Crystal record: Mg3HgS4 (P-43m)

The starting structure is a calculated one, made by putting other elements into a structure from the Materials Project or the Crystallography Open Database and relaxing it with the learned potential PET-OMat.

We optimised the atoms and lattice with plane-wave r2SCAN in VASP, keeping the symmetry. We then ran the hybrid HSE06 (VASP) on the result.

Computing times, on virtual CPUs of a shared Intel Xeon server
Method | k-points | One run
r2SCAN (VASP) | 4×4×4 | not given
GLLB-SC (GPAW) | 4×4×4 | 55 s on 2 CPUs
LMBJ (VASP) | 4×4×4 | not given
HSE06 (VASP) | 3×3×3 | not given
SCAN0 (VASP) | 3×3×3 | not given
One run is the wall time to compute the 8-atom cell from scratch, at fixed geometry with those k-points, plus any analysis of its bands, orbitals and charges, which differs between methods.

Spin-orbit coupling is left out of the properties listed below, though the crystal holds Hg. The formation energy's elemental references include the S8 molecule. The thermal expansion is from quasi-harmonic theory to first order, for the perfect crystal. Against 74 measured crystals, r2SCAN's mean coefficient was typically 10% off, and one time in ten 30% or more. PBEsol's was no worse, at 9% and 21%. The phonons were computed in supercells, with k-meshes of their own. The learned potential's expansion is only a rough guide: typically 10% off PBEsol's, and at times a third or more.

data_Mg3HgS4
_symmetry_space_group_name_H-M 'P-43m'
_symmetry_Int_Tables_number 215
_cell_length_a 5.719
_cell_length_b 5.719
_cell_length_c 5.719
_cell_angle_alpha 90
_cell_angle_beta 90
_cell_angle_gamma 90
loop_
_atom_site_label
_atom_site_fract_x
_atom_site_fract_y
_atom_site_fract_z
Mg1 0 0.5 0.5
S1 0.2593 0.2593 0.2593
Hg1 0 0 0

Property | Method and value
Band gap (eV) | r2SCAN gives 2.39, HSE06 gives 3.00
Formation energy (eV/atom) | r2SCAN gives −1.287
Volume per atom (Å³) | r2SCAN gives 23.38
Mean linear thermal expansion coefficient at 300 K (10⁻⁶/K) | r2SCAN gives 4.75

In r2SCAN the gap is direct; the valence edge is mainly S p; the conduction edge is mainly Hg s and S s. SCAN0 typically makes a semiconductor's gap 0.7 eV too wide. The hybrid SCAN0 in the program VASP disagrees on the band gap, giving 3.83 eV.

At 0 K, r2SCAN finds no imaginary vibration at the zone centre.